Relaxed structures: FeB

The outermost plane of Fe on both faces of a (010) film of FeB was replaced by Mn, Co or Ni. The film has 20 atoms in its cell. They relaxed, at the in-plane lattice that an earlier step gave it.

A (010) film of FeB, about 7 Å thick, spin-polarized, relaxed in PBE:
20
Lattice="3.9907 0 0 0 5.4034 0 0 0 18.8946" pbc="T T F"
B 1.55 2.503 6.538
B 0.445 5.204 6.538
Fe 3.55 1.75 6.59
Fe 2.436 4.452 6.59
Fe 1.494 0.961 7.941
Fe 0.502 3.662 7.941
B 3.484 0.199 7.97
B 2.502 2.9 7.97
Fe 3.512 1.728 9.447
B 1.535 2.509 9.447
Fe 2.474 4.43 9.447
B 0.46 5.211 9.447
B 3.484 0.199 10.924
B 2.502 2.9 10.924
Fe 1.494 0.961 10.954
Fe 0.502 3.662 10.954
Fe 3.55 1.75 12.304
Fe 2.436 4.452 12.304
B 1.55 2.503 12.357
B 0.445 5.204 12.357

A (010) film of FeB, about 7 Å thick, with Mn for the outermost Fe, spin-polarized, relaxed in PBE:
20
Lattice="3.9907 0 0 0 5.4034 0 0 0 18.8194" pbc="T T F"
Mn 3.567 1.752 6.449
Mn 2.419 4.453 6.449
B 1.571 2.504 6.502
B 0.424 5.206 6.502
B 3.499 0.194 7.947
Fe 1.515 0.963 7.893
B 2.487 2.895 7.947
Fe 0.481 3.665 7.893
Fe 3.509 1.728 9.41
B 1.52 2.509 9.41
Fe 2.477 4.429 9.41
B 0.475 5.21 9.41
B 3.499 0.194 10.873
Fe 1.515 0.963 10.927
B 2.487 2.895 10.873
Fe 0.481 3.665 10.927
B 1.571 2.504 12.317
B 0.424 5.206 12.317
Mn 3.567 1.752 12.37
Mn 2.419 4.453 12.37

A (010) film of FeB, about 7 Å thick, with Co for the outermost Fe, spin-polarized, relaxed in PBE:
20
Lattice="3.9907 0 0 0 5.4034 0 0 0 18.8194" pbc="T T F"
B 1.529 2.484 6.521
B 0.466 5.185 6.521
Co 3.571 1.748 6.58
Co 2.415 4.45 6.58
B 3.466 0.206 7.909
B 2.52 2.908 7.909
Fe 1.491 0.96 7.957
Fe 0.504 3.661 7.957
Fe 3.504 1.748 9.41
B 1.55 2.52 9.41
Fe 2.482 4.449 9.41
B 0.445 5.222 9.41
B 3.466 0.206 10.911
Fe 1.491 0.96 10.862
B 2.52 2.908 10.911
Fe 0.504 3.661 10.862
Co 3.571 1.748 12.24
Co 2.415 4.45 12.24
B 1.529 2.484 12.299
B 0.466 5.185 12.299
